Relaxed structures: LiCa2LaTi4O12

Hydrostatic pressure was applied to LiCa2LaTi4O12. The atoms and the lattice relaxed at each pressure.

LiCa2LaTi4O12 (I4/mmm), at 4 GPa, relaxed in LDA (VASP):
{"group": "I4/mmm", "cell": {"a": 5.363, "c": 15.178}, "sites": [["Ca", "4e", 0, 0, 0.2508], ["La", "2b", 0, 0, 0.5], ["Li", "2a", 0, 0, 0], ["O", "4c", 0, 0.5, 0], ["O", "4d", 0, 0.5, 0.25], ["O", "16m", 0.2438, 0.2438, 0.3736], ["Ti", "8g", 0, 0.5, 0.1255]]}

LiCa2LaTi4O12 (I4/mmm), at 8 GPa, relaxed in LDA (VASP):
{"group": "I4/mmm", "cell": {"a": 5.332, "c": 15.091}, "sites": [["Ca", "4e", 0, 0, 0.2499], ["La", "2b", 0, 0, 0.5], ["Li", "2a", 0, 0, 0], ["O", "4c", 0, 0.5, 0], ["O", "4d", 0, 0.5, 0.25], ["O", "16m", 0.2442, 0.2442, 0.3735], ["Ti", "8g", 0, 0.5, 0.1255]]}

LiCa2LaTi4O12 (I4/mmm), at 16 GPa, relaxed in LDA (VASP):
{"group": "I4/mmm", "cell": {"a": 5.277, "c": 14.935}, "sites": [["Ca", "4e", 0, 0, 0.2489], ["La", "2b", 0, 0, 0.5], ["Li", "2a", 0, 0, 0], ["O", "4c", 0, 0.5, 0], ["O", "4d", 0, 0.5, 0.25], ["O", "16m", 0.2449, 0.2449, 0.3734], ["Ti", "8g", 0, 0.5, 0.1255]]}
